Crystal record: PtCoB2 (Pmn21)

PtCoB2 was derived from FeCoB2 (Pmn21; itself made from FeB by substitution) by replacing Fe by Pt.

Structure relaxed by PBEsol in the program VASP. Relaxed separately: the machine-learned potential SevenNet-l3i5.

Computing times, on virtual CPUs of a shared server
Method | k-points | One run
PBEsol (VASP) | 13×7×10 | not given
rSCAN (GPAW) | 13×7×10 | 3.7 min on 8 CPUs
SevenNet-l3i5 | n/a | under 1 s on 1 CPU
One run is the wall time to compute the 8-atom cell from scratch, at fixed geometry with those k-points, plus any analysis of its bands, orbitals and charges, which differs between methods.

The cell's proportions changed by 27% as it relaxed. The density of states is a broadened average over interpolated bands, and can be 20% or more from the value at the Fermi level itself. The properties listed below are for a state with no moment on Co.

data_PtCoB2
_symmetry_space_group_name_H-M 'Pmn21'
_symmetry_Int_Tables_number 31
_cell_length_a 3.005
_cell_length_b 6.46
_cell_length_c 3.837
_cell_angle_alpha 90
_cell_angle_beta 90
_cell_angle_gamma 90
loop_
_atom_site_label
_atom_site_fract_x
_atom_site_fract_y
_atom_site_fract_z
B1 0 0.6781 0.8747
B2 0 0.2715 0.6264
Pt1 0 0.1145 0.1261
Co1 0 0.5687 0.3727

Property | PBEsol | SevenNet-l3i5
Formation energy (eV/atom) | −0.222 | −0.251
Volume per atom (Å³) | 9.31 | 9.64
Bulk modulus (GPa) | n/a | 265
Density of states at E_F (states/eV per atom) | 0.40 | n/a

It has no band gap in PBEsol, and the states at the Fermi level are mainly Co d and Pt d.

At 0 K, SevenNet-l3i5 finds no imaginary vibration in a supercell of 32 atoms.